Relaxed structures: Sc4HfTiIr6

Biaxial strain was applied to Sc4HfTiIr6 in the (100) plane. Positive strain is tensile. Indices refer to the conventional cell of the ordered crystal (C2/m). The atoms and the rest of the lattice relaxed, so that the only stress is the imposed one.

Sc4HfTiIr6 (C2/m), relaxed in HSEsol:
{"group": "C2/m", "cell": {"a": 8.719, "b": 6.777, "c": 6.864, "beta": 108.49}, "sites": [["Hf", "2b", 0, 0.5, 0], ["Ir", "4e", 0.25, 0.25, 0], ["Ir", "8j", 0.0812, 0.2427, 0.3245], ["Sc", "4i", 0.1656, 0.5, 0.6632], ["Sc", "4i", 0.1666, 0, 0.666], ["Ti", "2a", 0, 0, 0]]}

Sc4HfTiIr6 (C2/m), -1% biaxial strain in the (100) plane, relaxed in r2SCAN:
{"group": "C2/m", "cell": {"a": 8.886, "b": 6.745, "c": 6.869, "beta": 108.31}, "sites": [["Hf", "2b", 0, 0.5, 0], ["Ir", "4e", 0.25, 0.25, 0], ["Ir", "8j", 0.081, 0.2436, 0.3252], ["Sc", "4i", 0.1662, 0.5, 0.6637], ["Sc", "4i", 0.1666, 0, 0.6667], ["Ti", "2a", 0, 0, 0]]}

Sc4HfTiIr6 (C2/m), -1% biaxial strain in the (100) plane, relaxed in PBEsol:
{"group": "C2/m", "cell": {"a": 8.83, "b": 6.692, "c": 6.824, "beta": 108.25}, "sites": [["Hf", "2b", 0, 0.5, 0], ["Ir", "4e", 0.25, 0.25, 0], ["Ir", "8j", 0.0813, 0.2435, 0.3261], ["Sc", "4i", 0.1662, 0.5, 0.6638], ["Sc", "4i", 0.1667, 0, 0.6668], ["Ti", "2a", 0, 0, 0]]}

Sc4HfTiIr6 (C2/m), -1% biaxial strain in the (100) plane, relaxed in HSE06:
{"group": "C2/m", "cell": {"a": 8.853, "b": 6.75, "c": 6.852, "beta": 108.36}, "sites": [["Hf", "2b", 0, 0.5, 0], ["Ir", "4e", 0.25, 0.25, 0], ["Ir", "8j", 0.0809, 0.2425, 0.3245], ["Sc", "4i", 0.1658, 0.5, 0.6631], ["Sc", "4i", 0.1668, 0, 0.6663], ["Ti", "2a", 0, 0, 0]]}

Sc4HfTiIr6 (C2/m), -1% biaxial strain in the (100) plane, relaxed in HSEsol:
{"group": "C2/m", "cell": {"a": 8.782, "b": 6.71, "c": 6.797, "beta": 108.36}, "sites": [["Hf", "2b", 0, 0.5, 0], ["Ir", "4e", 0.25, 0.25, 0], ["Ir", "8j", 0.0809, 0.2423, 0.3248], ["Sc", "4i", 0.1656, 0.5, 0.6629], ["Sc", "4i", 0.1669, 0, 0.6663], ["Ti", "2a", 0, 0, 0]]}

Sc4HfTiIr6 (C2/m), -0.5% biaxial strain in the (100) plane, relaxed in r2SCAN:
{"group": "C2/m", "cell": {"a": 8.851, "b": 6.779, "c": 6.904, "beta": 108.41}, "sites": [["Hf", "2b", 0, 0.5, 0], ["Ir", "4e", 0.25, 0.25, 0], ["Ir", "8j", 0.0811, 0.2437, 0.325], ["Sc", "4i", 0.1662, 0.5, 0.6637], ["Sc", "4i", 0.1664, 0, 0.6665], ["Ti", "2a", 0, 0, 0]]}

Sc4HfTiIr6 (C2/m), -0.5% biaxial strain in the (100) plane, relaxed in PBEsol:
{"group": "C2/m", "cell": {"a": 8.794, "b": 6.726, "c": 6.859, "beta": 108.38}, "sites": [["Hf", "2b", 0, 0.5, 0], ["Ir", "4e", 0.25, 0.25, 0], ["Ir", "8j", 0.0814, 0.2437, 0.3259], ["Sc", "4i", 0.1662, 0.5, 0.6639], ["Sc", "4i", 0.1665, 0, 0.6666], ["Ti", "2a", 0, 0, 0]]}

Sc4HfTiIr6 (C2/m), -0.5% biaxial strain in the (100) plane, relaxed in HSE06:
{"group": "C2/m", "cell": {"a": 8.822, "b": 6.784, "c": 6.886, "beta": 108.43}, "sites": [["Hf", "2b", 0, 0.5, 0], ["Ir", "4e", 0.25, 0.25, 0], ["Ir", "8j", 0.081, 0.2427, 0.3244], ["Sc", "4i", 0.1658, 0.5, 0.6633], ["Sc", "4i", 0.1666, 0, 0.6662], ["Ti", "2a", 0, 0, 0]]}

Sc4HfTiIr6 (C2/m), -0.5% biaxial strain in the (100) plane, relaxed in HSEsol:
{"group": "C2/m", "cell": {"a": 8.751, "b": 6.744, "c": 6.831, "beta": 108.43}, "sites": [["Hf", "2b", 0, 0.5, 0], ["Ir", "4e", 0.25, 0.25, 0], ["Ir", "8j", 0.0811, 0.2425, 0.3246], ["Sc", "4i", 0.1656, 0.5, 0.6631], ["Sc", "4i", 0.1668, 0, 0.6661], ["Ti", "2a", 0, 0, 0]]}

Sc4HfTiIr6 (C2/m), +0.5% biaxial strain in the (100) plane, relaxed in r2SCAN:
{"group": "C2/m", "cell": {"a": 8.783, "b": 6.847, "c": 6.973, "beta": 108.55}, "sites": [["Hf", "2b", 0, 0.5, 0], ["Ir", "4e", 0.25, 0.25, 0], ["Ir", "8j", 0.0814, 0.244, 0.3246], ["Sc", "4i", 0.1661, 0.5, 0.6639], ["Sc", "4i", 0.1662, 0, 0.6661], ["Ti", "2a", 0, 0, 0]]}

Sc4HfTiIr6 (C2/m), +0.5% biaxial strain in the (100) plane, relaxed in PBEsol:
{"group": "C2/m", "cell": {"a": 8.724, "b": 6.794, "c": 6.928, "beta": 108.57}, "sites": [["Hf", "2b", 0, 0.5, 0], ["Ir", "4e", 0.25, 0.25, 0], ["Ir", "8j", 0.0816, 0.244, 0.3256], ["Sc", "4i", 0.1661, 0.5, 0.6641], ["Sc", "4i", 0.1662, 0, 0.6662], ["Ti", "2a", 0, 0, 0]]}

Sc4HfTiIr6 (C2/m), +0.5% biaxial strain in the (100) plane, relaxed in HSE06:
{"group": "C2/m", "cell": {"a": 8.76, "b": 6.853, "c": 6.956, "beta": 108.54}, "sites": [["Hf", "2b", 0, 0.5, 0], ["Ir", "4e", 0.25, 0.25, 0], ["Ir", "8j", 0.0812, 0.2431, 0.3241], ["Sc", "4i", 0.1659, 0.5, 0.6636], ["Sc", "4i", 0.1663, 0, 0.6659], ["Ti", "2a", 0, 0, 0]]}

Sc4HfTiIr6 (C2/m), +0.5% biaxial strain in the (100) plane, relaxed in HSEsol:
{"group": "C2/m", "cell": {"a": 8.687, "b": 6.811, "c": 6.9, "beta": 108.54}, "sites": [["Hf", "2b", 0, 0.5, 0], ["Ir", "4e", 0.25, 0.25, 0], ["Ir", "8j", 0.0813, 0.2429, 0.3244], ["Sc", "4i", 0.1657, 0.5, 0.6634], ["Sc", "4i", 0.1665, 0, 0.6658], ["Ti", "2a", 0, 0, 0]]}

Sc4HfTiIr6 (C2/m), +1% biaxial strain in the (100) plane, relaxed in r2SCAN:
{"group": "C2/m", "cell": {"a": 8.749, "b": 6.881, "c": 7.008, "beta": 108.61}, "sites": [["Hf", "2b", 0, 0.5, 0], ["Ir", "4e", 0.25, 0.25, 0], ["Ir", "8j", 0.0815, 0.2441, 0.3244], ["Sc", "4i", 0.1661, 0, 0.6659], ["Sc", "4i", 0.1661, 0.5, 0.664], ["Ti", "2a", 0, 0, 0]]}

Sc4HfTiIr6 (C2/m), +1% biaxial strain in the (100) plane, relaxed in PBEsol:
{"group": "C2/m", "cell": {"a": 8.689, "b": 6.828, "c": 6.962, "beta": 108.64}, "sites": [["Hf", "2b", 0, 0.5, 0], ["Ir", "4e", 0.25, 0.25, 0], ["Ir", "8j", 0.0817, 0.2442, 0.3254], ["Sc", "4i", 0.1661, 0, 0.666], ["Sc", "4i", 0.1661, 0.5, 0.6642], ["Ti", "2a", 0, 0, 0]]}

Sc4HfTiIr6 (C2/m), +1% biaxial strain in the (100) plane, relaxed in HSE06:
{"group": "C2/m", "cell": {"a": 8.728, "b": 6.887, "c": 6.99, "beta": 108.58}, "sites": [["Hf", "2b", 0, 0.5, 0], ["Ir", "4e", 0.25, 0.25, 0], ["Ir", "8j", 0.0813, 0.2433, 0.324], ["Sc", "4i", 0.1659, 0.5, 0.6637], ["Sc", "4i", 0.1662, 0, 0.6658], ["Ti", "2a", 0, 0, 0]]}

Sc4HfTiIr6 (C2/m), +1% biaxial strain in the (100) plane, relaxed in HSEsol:
{"group": "C2/m", "cell": {"a": 8.655, "b": 6.845, "c": 6.934, "beta": 108.58}, "sites": [["Hf", "2b", 0, 0.5, 0], ["Ir", "4e", 0.25, 0.25, 0], ["Ir", "8j", 0.0814, 0.2431, 0.3243], ["Sc", "4i", 0.1657, 0.5, 0.6636], ["Sc", "4i", 0.1663, 0, 0.6657], ["Ti", "2a", 0, 0, 0]]}

Sc4HfTiIr6 (C2/m), +1% biaxial strain in the (100) plane, other dimensions held, relaxed in r2SCAN:
{"group": "C2/m", "cell": {"a": 8.826, "b": 6.881, "c": 7.008, "beta": 108.65}, "sites": [["Hf", "2b", 0, 0.5, 0], ["Ir", "4e", 0.25, 0.25, 0], ["Ir", "8j", 0.0813, 0.244, 0.324], ["Sc", "4i", 0.1661, 0, 0.6661], ["Sc", "4i", 0.1662, 0.5, 0.6641], ["Ti", "2a", 0, 0, 0]]}

Sc4HfTiIr6 (C2/m), +1% biaxial strain in the (100) plane, other dimensions held, relaxed in PBEsol:
{"group": "C2/m", "cell": {"a": 8.767, "b": 6.828, "c": 6.962, "beta": 108.66}, "sites": [["Hf", "2b", 0, 0.5, 0], ["Ir", "4e", 0.25, 0.25, 0], ["Ir", "8j", 0.0815, 0.2441, 0.325], ["Sc", "4i", 0.1661, 0, 0.6662], ["Sc", "4i", 0.1662, 0.5, 0.6642], ["Ti", "2a", 0, 0, 0]]}

Sc4HfTiIr6 (C2/m), +1% biaxial strain in the (100) plane, other dimensions held, relaxed in HSE06:
{"group": "C2/m", "cell": {"a": 8.799, "b": 6.887, "c": 6.99, "beta": 108.66}, "sites": [["Hf", "2b", 0, 0.5, 0], ["Ir", "4e", 0.25, 0.25, 0], ["Ir", "8j", 0.0812, 0.2432, 0.3237], ["Sc", "4i", 0.166, 0.5, 0.6638], ["Sc", "4i", 0.1662, 0, 0.666], ["Ti", "2a", 0, 0, 0]]}

Sc4HfTiIr6 (C2/m), +1% biaxial strain in the (100) plane, other dimensions held, relaxed in HSEsol:
{"group": "C2/m", "cell": {"a": 8.729, "b": 6.845, "c": 6.934, "beta": 108.67}, "sites": [["Hf", "2b", 0, 0.5, 0], ["Ir", "4e", 0.25, 0.25, 0], ["Ir", "8j", 0.0813, 0.243, 0.324], ["Sc", "4i", 0.1658, 0.5, 0.6636], ["Sc", "4i", 0.1663, 0, 0.6659], ["Ti", "2a", 0, 0, 0]]}
